Computed properties of Ti6ZnAlC2 (P4/mmm)

This crystal was derived from Ti6InAlC2 (P4/mmm; itself made from Ti3InC by substitution) by replacing In by Zn.

PBEsol: plane-wave DFT, gave the structure
MACE-MPA-0: machine-learned potential, relaxed for itself
r2SCAN: meta-GGA DFT, relaxed for itself

Computing times, on virtual CPUs of a shared Intel Xeon (Granite Rapids) server
Method | k-points | One run
PBEsol | 8×8×4 | 70 s on 1 CPU
r2SCAN | 8×8×4 | 47 s on 1 CPU
MACE-MPA-0 | n/a | under 1 s on 1 CPU
One run is the wall time to compute the 10-atom cell from scratch, at fixed geometry with those k-points, plus any analysis of its bands, orbitals and charges, which differs between methods.

The density of states is a broadened average over interpolated bands, and can be 20% or more from the value at the Fermi level itself. The formation energy's elemental references include diamond-cubic C.

The crystal is tetragonal (P4/mmm). Its primitive cell in extended XYZ format, in Å:
10
Lattice="0 0 4.1311 0 -4.1311 0 8.2599 0 0" pbc="T T T"
C 2.056 -2.066 2.066
C 6.204 -2.066 2.066
Al 4.13 0 0
Ti 2.052 -2.066 0
Ti 2.052 0 2.066
Ti 0 -2.066 2.066
Ti 6.208 -2.066 0
Ti 6.208 0 2.066
Ti 4.13 -2.066 2.066
Zn 0 0 0

Property | Method and value
Formation energy (eV/atom) | PBEsol gives −0.597, MACE-MPA-0 gives −0.557, r2SCAN gives −0.650
Volume per atom (Å³) | PBEsol gives 14.10, MACE-MPA-0 gives 14.14, r2SCAN gives 14.38
Bulk modulus (GPa) | MACE-MPA-0 gives 140
Density of states at E_F (states/eV per atom) | PBEsol gives 0.61, r2SCAN gives 0.57
Highest phonon at Γ (cm⁻¹) | PBEsol gives 720, MACE-MPA-0 gives 579

It has no band gap in PBEsol, and the states at the Fermi level are mainly Ti d.

At 0 K, PBEsol finds no imaginary vibration at the zone centre, though MACE-MPA-0 finds a vibration that is very soft or unstable.